Relaxed structures: Li7Sn2

In Li7Sn2, one Sn atom in 8 (next to 14 Li) was replaced by Cd or In. All runs used one cell of 36 atoms, in which the atoms and the lattice relaxed.

Cd substituting for Sn (next to 14 Li) in Li7Sn2 (Cmmm), 1 in 8, relaxed in PBEsol:
{"group": "Imm2", "cell": {"a": 9.284, "b": 9.782, "c": 13.727}, "sites": [["Cd", "2b", 0, 0.5, 0.1886], ["Li", "2a", 0, 0, 0.9982], ["Li", "2b", 0, 0.5, 0.5013], ["Li", "4c", 0.2458, 0, 0.8321], ["Li", "4c", 0.2488, 0.5, 0.6738], ["Li", "4c", 0.2493, 0, 0.4798], ["Li", "4d", 0, 0.1528, 0.5057], ["Li", "4d", 0, 0.1788, 0.1602], ["Li", "4d", 0, 0.1874, 0.8458], ["Li", "4d", 0, 0.3128, 0.3502], ["Li", "4d", 0, 0.3166, 0.6588], ["Li", "4d", 0, 0.3455, 0.0024], ["Li", "8e", 0.2485, 0.1693, 0.3317], ["Li", "8e", 0.2496, 0.1531, 0.6565], ["Sn", "2a", 0, 0, 0.3241], ["Sn", "2a", 0, 0, 0.6882], ["Sn", "2b", 0, 0.5, 0.8203], ["Sn", "8e", 0.249, 0.1668, 0.0023]]}

In substituting for Sn (next to 14 Li) in Li7Sn2 (Cmmm), 1 in 8, relaxed in PBEsol:
{"group": "Imm2", "cell": {"a": 9.299, "b": 9.761, "c": 13.735}, "sites": [["In", "2b", 0, 0.5, 0.1832], ["Li", "2a", 0, 0, 0.9988], ["Li", "2b", 0, 0.5, 0.496], ["Li", "4c", 0.2496, 0, 0.8286], ["Li", "4c", 0.2497, 0, 0.4937], ["Li", "4c", 0.2498, 0, 0.1745], ["Li", "4d", 0, 0.1564, 0.5019], ["Li", "4d", 0, 0.1816, 0.1592], ["Li", "4d", 0, 0.1857, 0.8429], ["Li", "4d", 0, 0.313, 0.3436], ["Li", "4d", 0, 0.3188, 0.657], ["Li", "4d", 0, 0.3436, 0.0011], ["Li", "8e", 0.2491, 0.1631, 0.337], ["Li", "8e", 0.2498, 0.1589, 0.6594], ["Sn", "2a", 0, 0, 0.3225], ["Sn", "2a", 0, 0, 0.6827], ["Sn", "2b", 0, 0.5, 0.8194], ["Sn", "8e", 0.2494, 0.1628, 0.0016]]}
